Relaxed structures: ZnS

In ZnS, every S atom was replaced by Se or Te. Each began in the structure of ZnS, and the atoms and the lattice relaxed within its symmetry.

ZnS (F-43m), relaxed in PW91 (GPAW):
{"group": "F-43m", "cell": {"a": 5.432}, "sites": [["S", "4c", 0.25, 0.25, 0.25], ["Zn", "4a", 0, 0, 0]]}

ZnS (F-43m), relaxed in LAK (VASP):
{"group": "F-43m", "cell": {"a": 5.466}, "sites": [["S", "4c", 0.25, 0.25, 0.25], ["Zn", "4a", 0, 0, 0]]}

ZnSe (F-43m), relaxed in PW91 (GPAW):
{"group": "F-43m", "cell": {"a": 5.718}, "sites": [["Se", "4c", 0.25, 0.25, 0.25], ["Zn", "4a", 0, 0, 0]]}

ZnSe (F-43m), relaxed in LAK (VASP):
{"group": "F-43m", "cell": {"a": 5.756}, "sites": [["Se", "4c", 0.25, 0.25, 0.25], ["Zn", "4a", 0, 0, 0]]}

ZnTe (F-43m), relaxed in PW91 (GPAW):
{"group": "F-43m", "cell": {"a": 6.154}, "sites": [["Te", "4c", 0.25, 0.25, 0.25], ["Zn", "4a", 0, 0, 0]]}

ZnTe (F-43m), relaxed in LAK (VASP):
{"group": "F-43m", "cell": {"a": 6.216}, "sites": [["Te", "4c", 0.25, 0.25, 0.25], ["Zn", "4a", 0, 0, 0]]}

ZnSe (F-43m), held on the lattice of ZnS, relaxed in PBEsol (VASP):
{"group": "F-43m", "cell": {"a": 5.359}, "sites": [["Se", "4c", 0.25, 0.25, 0.25], ["Zn", "4a", 0, 0, 0]]}

ZnSe (F-43m), held on the lattice of ZnS, relaxed in PW91 (GPAW):
{"group": "F-43m", "cell": {"a": 5.432}, "sites": [["Se", "4c", 0.25, 0.25, 0.25], ["Zn", "4a", 0, 0, 0]]}

ZnSe (F-43m), held on the lattice of ZnS, relaxed in LAK (VASP):
{"group": "F-43m", "cell": {"a": 5.465}, "sites": [["Se", "4c", 0.25, 0.25, 0.25], ["Zn", "4a", 0, 0, 0]]}
